Relaxed structures: BaSrMgTaO6

One point defect at a time was put into BaSrMgTaO6: O vacancy; Mg-on-Sr antisite; Ta vacancy. The perfect cell has 40 atoms. Its lattice was held, and the atoms relaxed.

BaSrMgTaO6 (F-43m), relaxed in r2SCAN:
{"group": "F-43m", "cell": {"a": 8.105}, "sites": [["Ba", "4a", 0, 0, 0], ["Mg", "4d", 0.25, 0.25, 0.75], ["O", "24g", 0.0055, 0.25, 0.25], ["Sr", "4b", 0, 0, 0.5], ["Ta", "4c", 0.25, 0.25, 0.25]]}

BaSrMgTaO6 (F-43m), relaxed in PBEsol:
{"group": "F-43m", "cell": {"a": 8.07}, "sites": [["Ba", "4a", 0, 0, 0], ["Mg", "4d", 0.25, 0.25, 0.75], ["O", "24g", 0.0049, 0.25, 0.25], ["Sr", "4b", 0, 0, 0.5], ["Ta", "4c", 0.25, 0.25, 0.25]]}

BaSrMgTaO6 (F-43m), relaxed in r2SCAN+D3(BJ)-ATM:
{"group": "F-43m", "cell": {"a": 8.084}, "sites": [["Ba", "4a", 0, 0, 0], ["Mg", "4d", 0.25, 0.25, 0.75], ["O", "24g", 0.0052, 0.25, 0.25], ["Sr", "4b", 0, 0, 0.5], ["Ta", "4c", 0.25, 0.25, 0.25]]}

A neutral O vacancy in BaSrMgTaO6 (F-43m), 40-atom cell, relaxed in r2SCAN:
{"group": "Cmm2", "cell": {"a": 11.462, "b": 11.462, "c": 8.105}, "sites": [["Ba", "4d", 0.2465, 0, 0.5039], ["Ba", "4e", 0, 0.2443, 0.002], ["Mg", "2a", 0, 0, 0.7523], ["Mg", "2b", 0, 0.5, 0.7362], ["Mg", "4c", 0.25, 0.25, 0.247], ["O", "2a", 0, 0, 0.0074], ["O", "2a", 0, 0, 0.4974], ["O", "2b", 0, 0.5, 0.4963], ["O", "4c", 0.25, 0.25, 0.506], ["O", "4c", 0.25, 0.25, 0.9942], ["O", "8f", 0.119, 0.3842, 0.2206], ["O", "8f", 0.1223, 0.1225, 0.2539], ["O", "8f", 0.1266, 0.3751, 0.7624], ["O", "8f", 0.127, 0.1284, 0.747], ["Sr", "4d", 0.2403, 0, 0.0043], ["Sr", "4e", 0, 0.2347, 0.5108], ["Ta", "2a", 0, 0, 0.2535], ["Ta", "2b", 0, 0.5, 0.2704], ["Ta", "4c", 0.25, 0.25, 0.7546]]}

A neutral O vacancy in BaSrMgTaO6 (F-43m), 40-atom cell, relaxed in PBEsol:
{"group": "Cmm2", "cell": {"a": 11.413, "b": 11.413, "c": 8.07}, "sites": [["Ba", "4d", 0.2462, 0, 0.5047], ["Ba", "4e", 0, 0.2437, 0.0022], ["Mg", "2a", 0, 0, 0.7529], ["Mg", "2b", 0, 0.5, 0.738], ["Mg", "4c", 0.25, 0.25, 0.2473], ["O", "2a", 0, 0, 0.0072], ["O", "2a", 0, 0, 0.4984], ["O", "2b", 0, 0.5, 0.4963], ["O", "4c", 0.25, 0.25, 0.5055], ["O", "4c", 0.25, 0.25, 0.9949], ["O", "8f", 0.1194, 0.3841, 0.2173], ["O", "8f", 0.1225, 0.1228, 0.2548], ["O", "8f", 0.1265, 0.1282, 0.7463], ["O", "8f", 0.1266, 0.3753, 0.7637], ["Sr", "4d", 0.2407, 0, 0.0049], ["Sr", "4e", 0, 0.2329, 0.5119], ["Ta", "2a", 0, 0, 0.2537], ["Ta", "2b", 0, 0.5, 0.269], ["Ta", "4c", 0.25, 0.25, 0.7542]]}

A neutral O vacancy in BaSrMgTaO6 (F-43m), 40-atom cell, relaxed in r2SCAN+D3(BJ)-ATM:
{"group": "Cmm2", "cell": {"a": 11.433, "b": 11.433, "c": 8.084}, "sites": [["Ba", "4d", 0.2466, 0, 0.5037], ["Ba", "4e", 0, 0.2443, 0.002], ["Mg", "2a", 0, 0, 0.7521], ["Mg", "2b", 0, 0.5, 0.7368], ["Mg", "4c", 0.25, 0.25, 0.247], ["O", "2a", 0, 0, 0.0071], ["O", "2a", 0, 0, 0.4977], ["O", "2b", 0, 0.5, 0.4967], ["O", "4c", 0.25, 0.25, 0.5057], ["O", "4c", 0.25, 0.25, 0.9945], ["O", "8f", 0.1192, 0.384, 0.2207], ["O", "8f", 0.1224, 0.1227, 0.254], ["O", "8f", 0.1264, 0.3753, 0.7627], ["O", "8f", 0.1268, 0.1283, 0.7469], ["Sr", "4d", 0.2403, 0, 0.0041], ["Sr", "4e", 0, 0.2352, 0.5102], ["Ta", "2a", 0, 0, 0.2535], ["Ta", "2b", 0, 0.5, 0.2703], ["Ta", "4c", 0.25, 0.25, 0.7545]]}

A neutral Mg-on-Sr antisite in BaSrMgTaO6 (F-43m), 40-atom cell, relaxed in r2SCAN:
40
Lattice="0 0 8.1052 8.1052 0 0 0 8.1052 0" pbc="T T T"
Sr 3.929 0.003 0.006
Ba 8.078 0.003 0.006
O 1.927 2.014 0.047
Sr 0.028 4.055 0.006
Ba 4.045 4.055 0.006
O 6.136 6.003 0.058
O 3.976 1.901 1.905
O 4.071 6.235 1.879
O 1.926 0.044 2.017
Ta 2.043 2.044 2.048
Mg 6.049 2.022 2.026
O 1.982 4.002 1.965
Mg 2.017 6.077 2.038
Ta 6.053 6.104 2.01
O 0.012 2.057 2.059
O 8.02 6.027 2.087
O 6.137 8.056 2.112
O 5.907 4.096 2.155
O 1.981 1.961 4.005
O 5.908 5.959 4.018
Sr 0.027 0.003 4.059
Ba 4.044 0.003 4.059
O 5.908 2.152 4.099
Ba 0.162 4.055 4.059
Mg 5.162 4.055 4.059
O 1.982 6.149 4.112
O 6.137 0.055 6.005
O 8.02 2.084 6.031
O 5.907 4.015 5.962
Mg 2.017 2.034 6.08
Ta 6.054 2.007 6.107
O 0.012 6.054 6.058
Ta 2.043 6.067 6.07
Mg 6.049 6.088 6.092
O 1.926 8.067 6.1
O 4.071 1.876 6.237
O 1.982 4.109 6.153
O 3.976 6.21 6.213
O 6.136 2.108 8.059
O 1.926 6.096 8.07

A neutral Mg-on-Sr antisite in BaSrMgTaO6 (F-43m), 40-atom cell, relaxed in PBEsol:
40
Lattice="0 0 8.0704 8.0704 0 0 0 8.0704 0" pbc="T T T"
Sr 3.886 0.002 0.006
Ba 8.044 0.003 0.006
O 1.903 2.006 0.043
Sr 0.04 4.038 0.006
Ba 4.032 4.038 0.006
O 6.129 5.969 0.053
O 3.964 1.877 1.881
O 4.053 6.228 1.853
O 1.902 0.04 2.008
Ta 2.033 2.035 2.038
Mg 6.025 2.014 2.017
O 1.985 3.99 1.957
Mg 2.009 6.051 2.029
Ta 6.03 6.079 2.001
O 0.011 2.059 2.061
O 5.864 4.076 2.142
O 7.993 5.987 2.088
O 6.132 8.027 2.113
Sr 0.04 0.003 4.041
Ba 4.032 0.003 4.041
O 1.983 1.953 3.993
Ba 0.161 4.038 4.041
Mg 5.106 4.038 4.042
O 5.868 5.937 4.003
O 5.866 2.139 4.079
O 1.982 6.123 4.089
O 5.867 4 5.941
O 6.13 0.05 5.971
O 7.993 2.086 5.992
O 0.011 6.018 6.022
Ta 2.033 6.041 6.044
Mg 2.009 2.025 6.054
Ta 6.03 1.998 6.082
O 1.983 4.086 6.126
Mg 6.025 6.063 6.066
O 1.904 8.036 6.075
O 4.053 1.849 6.23
O 3.964 6.197 6.199
O 6.13 2.108 8.03
O 1.905 6.071 8.039

A neutral Mg-on-Sr antisite in BaSrMgTaO6 (F-43m), 40-atom cell, relaxed in r2SCAN+D3(BJ)-ATM:
40
Lattice="0 0 8.0841 8.0841 0 0 0 8.0841 0" pbc="T T T"
Sr 3.924 0.003 0.006
Ba 8.058 0.003 0.006
O 1.921 2.01 0.046
Sr 0.025 4.045 0.006
Ba 4.033 4.045 0.006
O 6.121 5.987 0.055
O 3.97 1.897 1.9
O 4.058 6.219 1.875
O 1.921 0.043 2.014
Ta 2.038 2.04 2.044
Mg 6.034 2.018 2.021
O 1.979 3.995 1.961
Mg 2.011 6.061 2.032
Ta 6.038 6.088 2.005
O 0.011 2.053 2.056
O 5.891 4.083 2.149
O 8.002 6.011 2.082
O 6.121 8.038 2.106
Sr 0.025 0.003 4.048
Ba 4.033 0.003 4.048
O 1.98 1.959 3.999
Ba 0.156 4.045 4.048
Mg 5.135 4.045 4.048
O 5.891 5.944 4.01
O 5.891 2.146 4.086
O 1.98 6.131 4.097
O 5.891 4.007 5.947
O 6.121 0.052 5.991
O 8.002 2.078 6.015
O 0.011 6.037 6.04
Mg 2.011 2.029 6.064
Ta 6.038 2.002 6.092
O 1.979 4.094 6.135
Ta 2.038 6.049 6.053
Mg 6.034 6.072 6.075
O 1.921 8.047 6.082
O 4.058 1.871 6.222
O 3.97 6.193 6.196
O 6.121 2.102 8.041
O 1.921 6.08 8.05
